Relaxed structures: CuZnAs

Films of CuZnAs with (11-20) faces were cut to different thicknesses. Each has the bulk's composition, and bare surfaces. Indices refer to the conventional cell of the ordered crystal (P63mc). The in-plane lattice was held at the bulk's, and all atoms relaxed.

The (11-20) surface of CuZnAs (P63mc), 4.1 Å film, relaxed in r2SCAN:
12
Lattice="7.1523 0 0 0 7.1776 0 0 0 15.0608" pbc="T T F"
As 3.986 1.795 5.976
As 0.409 5.383 5.976
Cu 0.409 0 7.53
Cu 3.986 0 7.53
Zn 2.197 1.795 7.53
Zn 5.774 1.795 7.53
Cu 0.409 3.589 7.53
Cu 3.986 3.589 7.53
Zn 2.197 5.383 7.53
Zn 5.774 5.383 7.53
As 0.409 1.795 9.085
As 3.986 5.383 9.085

The (11-20) surface of CuZnAs (P63mc), 4.1 Å film, relaxed in PBEsol:
12
Lattice="7.1168 0 0 0 7.1413 0 0 0 15.0608" pbc="T T F"
As 3.966 1.785 5.97
As 0.407 5.356 5.97
Cu 0.407 0 7.53
Cu 3.966 0 7.53
Zn 2.187 1.785 7.53
Zn 5.745 1.785 7.53
Cu 0.407 3.571 7.53
Cu 3.966 3.571 7.53
Zn 2.187 5.356 7.53
Zn 5.745 5.356 7.53
As 0.407 1.786 9.091
As 3.966 5.356 9.091

The (11-20) surface of CuZnAs (P63mc), 6.2 Å film, relaxed in r2SCAN:
18
Lattice="7.1523 0 0 0 7.1776 0 0 0 17.1211" pbc="T T F"
As 3.781 1.504 6.213
As 0.205 5.674 6.213
Zn 1.761 0.261 6.779
Zn 5.337 6.917 6.779
Cu 0.484 3.576 7.248
Cu 4.06 3.602 7.248
Cu 4.958 1.596 8.561
As 0.183 1.659 8.561
Zn 2.584 2.11 8.561
Zn 6.16 5.068 8.561
As 3.76 5.519 8.561
Cu 1.382 5.582 8.561
Cu 0.484 3.576 9.873
Cu 4.06 3.602 9.873
Zn 1.761 0.261 10.342
Zn 5.337 6.917 10.342
As 3.781 1.504 10.908
As 0.205 5.674 10.908

The (11-20) surface of CuZnAs (P63mc), 6.2 Å film, relaxed in PBEsol:
18
Lattice="7.1168 0 0 0 7.1413 0 0 0 17.1211" pbc="T T F"
As 3.776 1.515 6.238
As 0.218 5.627 6.238
Zn 1.766 0.273 6.835
Zn 5.324 6.868 6.835
Cu 0.523 3.52 7.26
Cu 4.082 3.621 7.26
As 0.145 1.591 8.561
Cu 4.879 1.576 8.561
Zn 2.524 2.221 8.561
Zn 6.083 4.92 8.561
Cu 1.32 5.565 8.561
As 3.703 5.551 8.561
Cu 0.523 3.52 9.862
Cu 4.082 3.621 9.862
Zn 1.766 0.273 10.286
Zn 5.324 6.868 10.286
As 3.776 1.515 10.883
As 0.218 5.627 10.883

The (11-20) surface of CuZnAs (P63mc), 8.2 Å film, relaxed in r2SCAN:
24
Lattice="7.1523 0 0 0 7.1776 0 0 0 19.1815" pbc="T T F"
As 3.759 1.231 6.361
As 0.183 5.947 6.361
Cu 3.538 3.494 6.713
Cu 7.114 3.684 6.713
Zn 6.045 0.818 6.816
Zn 2.469 6.36 6.816
As 0.344 2.248 8.455
As 3.92 4.93 8.455
Cu 3.892 0.161 8.631
Cu 0.316 7.017 8.631
Zn 2.758 2.339 8.678
Zn 6.334 4.839 8.678
Zn 6.334 1.25 10.504
Zn 2.758 5.928 10.504
Cu 0.316 3.429 10.55
Cu 3.892 3.75 10.55
As 3.92 1.341 10.726
As 0.344 5.837 10.726
Zn 2.469 2.771 12.366
Zn 6.045 4.407 12.366
Cu 7.114 0.095 12.469
Cu 3.538 7.083 12.469
As 0.183 2.359 12.821
As 3.759 4.82 12.821

The (11-20) surface of CuZnAs (P63mc), 8.2 Å film, relaxed in PBEsol:
24
Lattice="7.1168 0 0 0 7.1413 0 0 0 19.1815" pbc="T T F"
As 3.719 1.248 6.396
As 0.16 5.894 6.396
Cu 3.429 3.515 6.71
Cu 6.987 3.627 6.71
Zn 6.01 0.835 6.849
Zn 2.452 6.306 6.849
As 0.38 2.236 8.452
As 3.938 4.905 8.452
Cu 3.916 0.171 8.628
Cu 0.357 6.971 8.628
Zn 2.782 2.35 8.716
Zn 6.341 4.792 8.716
Zn 6.341 1.221 10.466
Zn 2.782 5.921 10.466
Cu 0.357 3.4 10.553
Cu 3.916 3.742 10.553
As 3.938 1.335 10.729
As 0.38 5.807 10.729
Zn 2.452 2.736 12.332
Zn 6.01 4.406 12.332
Cu 6.987 0.056 12.472
Cu 3.429 7.086 12.472
As 0.16 2.324 12.785
As 3.719 4.818 12.785
